Relaxed structures: ZnGeN2

In ZnGeN2, every Zn atom was replaced by Mg or Cd. Each began in the structure of ZnGeN2, and the atoms and the lattice relaxed within its symmetry.

CdGeN2 (R-3m), relaxed in PBE (VASP):
{"group": "R-3m", "cell": {"a": 3.077, "c": 16.703}, "sites": [["Cd", "3a", 0, 0, 0], ["Ge", "3b", 0, 0, 0.5], ["N", "6c", 0, 0, 0.2308]]}

CdGeN2 (R-3m), held on the lattice of ZnGeN2, relaxed in PBE (VASP):
{"group": "R-3m", "cell": {"a": 2.991, "c": 15.281}, "sites": [["Cd", "3a", 0, 0, 0], ["Ge", "3b", 0, 0, 0.5], ["N", "6c", 0, 0, 0.2331]]}
